Relaxed structures: Hf4C2SiGe

Films of Hf4C2SiGe with (11-20) faces were cut to different thicknesses. Each has the bulk's composition, and bare surfaces. The in-plane lattice was held at the bulk's, and all atoms relaxed.

Hf4C2SiGe (P-6m2), relaxed in PBEsol:
{"group": "P-6m2", "cell": {"a": 3.248, "c": 13.415}, "sites": [["C", "2h", "1/3", "2/3", 0.2516], ["Ge", "1e", "2/3", "1/3", 0], ["Hf", "2g", 0, 0, 0.1588], ["Hf", "2i", "2/3", "1/3", 0.3462], ["Si", "1b", 0, 0, 0.5]]}

Hf4C2SiGe (P-6m2), relaxed in r2SCAN+D3(BJ):
{"group": "P-6m2", "cell": {"a": 3.267, "c": 13.379}, "sites": [["C", "2h", "1/3", "2/3", 0.2512], ["Ge", "1e", "2/3", "1/3", 0], ["Hf", "2g", 0, 0, 0.1582], ["Hf", "2i", "2/3", "1/3", 0.3465], ["Si", "1b", 0, 0, 0.5]]}

The (11-20) surface of Hf4C2SiGe (P-6m2), 4.9 Å film, relaxed in r2SCAN:
24
Lattice="13.4235 0 0 0 5.6812 0 0 0 16.2484" pbc="T T F"
Hf 2.29 0.863 6.498
Hf 11.133 0.863 6.498
Hf 4.475 2.929 6.5
Hf 8.948 2.929 6.5
C 3.372 4.733 6.602
C 10.051 4.733 6.602
Ge 0 2.39 6.769
Si 6.712 1.438 6.869
Ge 0 0.063 8.124
C 3.372 1.893 8.124
C 10.051 1.893 8.124
Si 6.712 3.656 8.124
Hf 2.045 3.836 8.124
Hf 11.379 3.836 8.124
Hf 4.726 5.619 8.124
Hf 8.698 5.619 8.124
Si 6.712 1.438 9.379
Ge 0 2.39 9.479
C 3.372 4.733 9.647
C 10.051 4.733 9.647
Hf 4.475 2.929 9.748
Hf 8.948 2.929 9.748
Hf 2.29 0.863 9.751
Hf 11.133 0.863 9.751

The (11-20) surface of Hf4C2SiGe (P-6m2), 4.9 Å film, relaxed in PBEsol:
24
Lattice="13.4145 0 0 0 5.6264 0 0 0 16.2484" pbc="T T F"
Hf 2.268 0.857 6.533
Hf 11.146 0.857 6.533
Hf 4.491 2.896 6.531
Hf 8.923 2.896 6.531
C 3.374 4.687 6.604
C 10.041 4.687 6.604
Ge 0 2.396 6.779
Si 6.707 1.396 6.876
Ge 0 0.037 8.124
C 3.375 1.875 8.124
C 10.04 1.875 8.124
Si 6.707 3.649 8.124
Hf 2.059 3.79 8.124
Hf 11.355 3.79 8.124
Hf 4.71 5.577 8.124
Hf 8.705 5.577 8.124
Si 6.707 1.396 9.372
Ge 0 2.396 9.469
C 3.374 4.687 9.645
C 10.041 4.687 9.645
Hf 2.268 0.857 9.715
Hf 11.146 0.857 9.715
Hf 4.491 2.896 9.718
Hf 8.923 2.896 9.718

The (11-20) surface of Hf4C2SiGe (P-6m2), 4.9 Å film, relaxed in r2SCAN+D3(BJ):
24
Lattice="13.3794 0 0 0 5.6577 0 0 0 16.2484" pbc="T T F"
Hf 2.279 0.863 6.49
Hf 11.1 0.863 6.49
Hf 4.464 2.914 6.495
Hf 8.915 2.914 6.495
C 3.359 4.713 6.601
C 10.02 4.713 6.601
Ge 0 2.393 6.763
Si 6.69 1.419 6.869
Ge 0 0.07 8.124
C 3.36 1.884 8.124
C 10.019 1.884 8.124
Si 6.69 3.637 8.124
Hf 2.036 3.818 8.124
Hf 11.344 3.818 8.124
Hf 4.709 5.596 8.124
Hf 8.671 5.596 8.124
Si 6.69 1.419 9.38
Ge 0 2.393 9.485
C 3.359 4.713 9.648
C 10.02 4.713 9.648
Hf 2.279 0.863 9.758
Hf 11.1 0.863 9.758
Hf 4.464 2.914 9.753
Hf 8.915 2.914 9.753

The (11-20) surface of Hf4C2SiGe (P-6m2), 6.5 Å film, relaxed in r2SCAN (doubtful: the cell's symmetry or starting geometry may have kept it from a lower structure):
32
Lattice="13.4235 0 0 0 5.6812 0 0 0 17.8726" pbc="T T F"
Hf 2.294 0.842 6.444
Hf 11.129 0.842 6.444
Hf 4.522 2.936 6.495
Hf 8.901 2.936 6.495
C 3.37 4.703 6.632
C 10.053 4.703 6.632
Ge 0 2.335 6.903
Si 6.712 1.588 7.51
Si 6.712 3.893 7.818
Ge 0 5.628 7.778
C 3.336 1.881 8.063
C 10.087 1.881 8.063
Hf 2.054 3.799 8.126
Hf 11.369 3.799 8.126
Hf 4.672 5.63 8.175
Hf 8.752 5.63 8.175
Hf 2.054 0.958 9.747
Hf 11.369 0.958 9.747
Hf 4.672 2.789 9.697
Hf 8.752 2.789 9.697
C 3.336 4.722 9.809
C 10.087 4.722 9.809
Si 6.712 1.052 10.055
Ge 0 2.788 10.095
Si 6.712 4.429 10.363
Ge 0 5.176 10.969
C 3.37 1.862 11.241
C 10.053 1.862 11.241
Hf 4.522 0.095 11.378
Hf 8.901 0.095 11.378
Hf 2.294 3.683 11.429
Hf 11.129 3.683 11.429

The (11-20) surface of Hf4C2SiGe (P-6m2), 6.5 Å film, relaxed in PBEsol (doubtful: the cell's symmetry or starting geometry may have kept it from a lower structure):
32
Lattice="13.4145 0 0 0 5.6264 0 0 0 17.8726" pbc="T T F"
Hf 2.275 0.833 6.488
Hf 11.139 0.833 6.488
Hf 4.525 2.903 6.511
Hf 8.889 2.903 6.511
C 3.379 4.665 6.628
C 10.035 4.665 6.628
Ge 0 2.322 7.063
Si 6.707 1.567 7.521
Si 6.707 3.875 7.81
Ge 0 5.525 7.802
C 3.358 1.866 8.067
C 10.057 1.866 8.067
Hf 2.088 3.764 8.153
Hf 11.326 3.764 8.153
Hf 4.668 5.581 8.183
Hf 8.746 5.581 8.183
Hf 2.088 0.951 9.719
Hf 11.326 0.951 9.719
Hf 4.668 2.767 9.689
Hf 8.746 2.767 9.689
C 3.358 4.679 9.805
C 10.057 4.679 9.805
Si 6.707 1.061 10.063
Ge 0 2.712 10.07
Si 6.707 4.38 10.352
Ge 0 5.135 10.809
C 3.379 1.852 11.244
C 10.035 1.852 11.244
Hf 4.525 0.09 11.362
Hf 8.889 0.09 11.362
Hf 2.275 3.647 11.385
Hf 11.139 3.647 11.385

The (11-20) surface of Hf4C2SiGe (P-6m2), 6.5 Å film, relaxed in r2SCAN+D3(BJ) (doubtful: this method may have relaxed the cell to another structure than the given one):
32
Lattice="13.3794 0 0 0 5.6577 0 0 0 17.8726" pbc="T T F"
Hf 2.247 0.844 6.411
Hf 11.132 0.844 6.411
Ge 0 2.376 6.446
Hf 4.497 2.924 6.514
Hf 8.882 2.924 6.514
C 3.316 4.666 6.639
C 10.063 4.666 6.639
Si 6.69 1.555 7.512
Ge 0 0.065 7.774
Si 6.69 3.875 7.832
C 3.262 1.861 8.066
C 10.118 1.861 8.066
Hf 1.954 3.745 8.066
Hf 11.425 3.745 8.066
Hf 4.601 5.599 8.171
Hf 8.779 5.599 8.171
Hf 4.601 2.77 9.701
Hf 8.779 2.77 9.701
Hf 1.954 0.916 9.807
Hf 11.425 0.916 9.807
C 3.262 4.69 9.807
C 10.118 4.69 9.807
Si 6.69 1.046 10.041
Ge 0 2.894 10.099
Si 6.69 4.384 10.361
C 3.316 1.837 11.234
C 10.063 1.837 11.234
Hf 4.497 0.095 11.359
Hf 8.882 0.095 11.359
Ge 0 5.205 11.427
Hf 2.247 3.673 11.462
Hf 11.132 3.673 11.462

The (11-20) surface of Hf4C2SiGe (P-6m2), 8.1 Å film, relaxed in r2SCAN:
40
Lattice="13.4235 0 0 0 5.6812 0 0 0 19.4969" pbc="T T F"
Hf 2.262 0.871 6.452
Hf 11.162 0.871 6.452
Hf 4.551 2.963 6.536
Hf 8.872 2.963 6.536
C 3.346 4.703 6.581
C 10.078 4.703 6.581
Ge 0 2.414 6.676
Si 6.712 1.622 7.53
Ge 0 0.026 7.829
Si 6.712 3.92 8.015
C 3.326 1.894 8.076
C 10.098 1.894 8.076
Hf 2.038 3.796 8.069
Hf 11.386 3.796 8.069
Hf 4.624 5.648 8.105
Hf 8.8 5.648 8.105
Si 6.712 0.474 9.748
Hf 2.106 0.925 9.748
Hf 11.318 0.925 9.748
Ge 0 2.721 9.748
Hf 4.679 2.805 9.748
Hf 8.744 2.805 9.748
C 3.307 4.699 9.748
C 10.116 4.699 9.748
C 3.326 1.894 11.421
C 10.098 1.894 11.421
Hf 2.038 3.796 11.428
Hf 11.386 3.796 11.428
Hf 4.624 5.648 11.392
Hf 8.8 5.648 11.392
Si 6.712 3.92 11.482
Ge 0 0.026 11.668
Si 6.712 1.622 11.966
Ge 0 2.414 12.821
C 3.346 4.703 12.915
C 10.078 4.703 12.915
Hf 2.262 0.871 13.045
Hf 11.162 0.871 13.045
Hf 4.551 2.963 12.961
Hf 8.872 2.963 12.961

The (11-20) surface of Hf4C2SiGe (P-6m2), 8.1 Å film, relaxed in PBEsol:
40
Lattice="13.4145 0 0 0 5.6264 0 0 0 19.4969" pbc="T T F"
Hf 2.232 0.871 6.505
Hf 11.183 0.871 6.505
Hf 4.549 2.928 6.563
Hf 8.865 2.928 6.563
C 3.339 4.662 6.587
C 10.076 4.662 6.587
Ge 0 2.43 6.721
Si 6.707 1.589 7.545
Ge 0 0.025 7.905
Si 6.707 3.9 7.991
C 3.34 1.877 8.09
C 10.074 1.877 8.09
Hf 2.055 3.755 8.089
Hf 11.36 3.755 8.089
Hf 4.609 5.594 8.11
Hf 8.806 5.594 8.11
Si 6.707 0.39 9.748
Hf 2.119 0.912 9.748
Hf 11.295 0.912 9.748
Ge 0 2.696 9.748
Hf 4.675 2.778 9.748
Hf 8.74 2.778 9.748
C 3.327 4.648 9.748
C 10.088 4.648 9.748
C 3.34 1.877 11.407
C 10.074 1.877 11.407
Hf 2.055 3.755 11.408
Hf 11.36 3.755 11.408
Hf 4.609 5.594 11.387
Hf 8.806 5.594 11.387
Si 6.707 3.9 11.506
Ge 0 0.025 11.592
Si 6.707 1.589 11.951
Ge 0 2.43 12.776
Hf 4.549 2.928 12.934
Hf 8.865 2.928 12.934
C 3.339 4.662 12.909
C 10.076 4.662 12.909
Hf 2.232 0.871 12.992
Hf 11.183 0.871 12.992

The (11-20) surface of Hf4C2SiGe (P-6m2), 8.1 Å film, relaxed in r2SCAN+D3(BJ):
40
Lattice="13.3794 0 0 0 5.6577 0 0 0 19.4969" pbc="T T F"
Hf 2.252 0.869 6.451
Hf 11.127 0.869 6.451
Hf 4.543 2.948 6.536
Hf 8.837 2.948 6.536
C 3.335 4.683 6.581
C 10.044 4.683 6.581
Ge 0 2.41 6.68
Si 6.69 1.612 7.538
Ge 0 0.032 7.837
Si 6.69 3.903 8.027
C 3.315 1.886 8.078
C 10.065 1.886 8.078
Hf 2.03 3.78 8.072
Hf 11.349 3.78 8.072
Hf 4.609 5.624 8.107
Hf 8.77 5.624 8.107
Si 6.69 0.465 9.748
Hf 2.094 0.922 9.748
Hf 11.285 0.922 9.748
Ge 0 2.719 9.748
Hf 4.669 2.791 9.748
Hf 8.71 2.791 9.748
C 3.296 4.679 9.748
C 10.083 4.679 9.748
C 3.315 1.886 11.419
C 10.065 1.886 11.419
Hf 2.03 3.78 11.425
Hf 11.349 3.78 11.425
Hf 4.609 5.624 11.389
Hf 8.77 5.624 11.389
Si 6.69 3.903 11.47
Ge 0 0.032 11.66
Si 6.69 1.612 11.959
Ge 0 2.41 12.817
C 3.335 4.683 12.916
C 10.044 4.683 12.916
Hf 2.252 0.869 13.046
Hf 11.127 0.869 13.046
Hf 4.543 2.948 12.961
Hf 8.837 2.948 12.961
